Relaxed structures: Ag3Zn2F8

Films of Ag3Zn2F8 were cut with (010) or (110) faces. Each has the bulk's composition, and bare surfaces. Indices refer to the conventional cell of the ordered crystal (C2/m). The in-plane lattice was held at the bulk's, and all atoms relaxed.

The (010) surface of Ag3Zn2F8 (C2/m), 9.6 Å film, relaxed in PBEsol:
39
Lattice="11.2073 -0.0026 0 -0.3948 5.2415 0 0 0 22.3201" pbc="T T F"
Ag 5.604 -0.001 6.527
F 3.943 1.466 6.634
F 6.87 3.773 6.634
F 1.154 1.983 7.835
F 9.658 3.256 7.835
Zn 2.692 0.924 8.103
Ag 5.406 2.619 8.066
Zn 8.12 4.315 8.103
F 7.354 0.641 8.186
F 3.458 4.597 8.186
Ag -0.197 2.621 9.347
Ag 5.604 -0.001 9.428
F 3.695 1.925 9.564
F 7.118 3.314 9.564
F 1.712 0.093 9.745
F 9.1 5.146 9.745
Ag 0 0 11.16
F 6.908 0.28 11.16
Zn 2.817 1.111 11.16
F 1.067 2.362 11.16
F 9.746 2.876 11.16
Zn 7.996 4.128 11.16
F 3.905 4.959 11.16
F 1.712 0.093 12.575
F 9.1 5.146 12.575
F 3.695 1.925 12.756
F 7.118 3.314 12.756
Ag 5.604 -0.001 12.892
Ag -0.197 2.621 12.973
F 7.354 0.641 14.134
F 3.458 4.597 14.134
Zn 2.692 0.924 14.217
Zn 8.12 4.315 14.217
Ag 5.406 2.619 14.254
F 1.154 1.983 14.486
F 9.658 3.256 14.486
F 3.943 1.466 15.686
F 6.87 3.773 15.686
Ag 5.604 -0.001 15.793

The (110) surface of Ag3Zn2F8 (C2/m), 11.1 Å film, relaxed in PBEsol:
26
Lattice="5.2564 0.001 0 -2.2073 6.4313 0 0 0 22.7915" pbc="T T F"
F 1.816 0.541 6.152
Ag 1.929 2.555 6.823
F -0.161 3.962 6.775
Zn -0.954 5.648 7.381
F 2.636 4.469 7.713
F 0.261 0.665 8.411
Ag -0.288 2.918 8.71
F 2.557 1.962 9.237
F -0.128 5.383 9.235
Ag 2.446 4.032 9.82
Zn 1.329 0.602 10.126
F 0.221 2.288 10.8
F 2.834 5.857 10.871
F 2.424 3.609 11.92
F 1.988 0.745 11.992
Zn 0.88 2.431 12.666
Ag 2.812 5.433 12.972
F -0.347 1.071 13.554
F 0.13 4.081 13.556
Ag 2.497 0.115 14.082
F 1.949 2.368 14.381
F 2.623 4.997 15.079
Zn 0.955 3.816 15.411
Ag 0.28 0.478 15.969
F 0.163 5.503 16.016
F 0.393 2.492 16.64
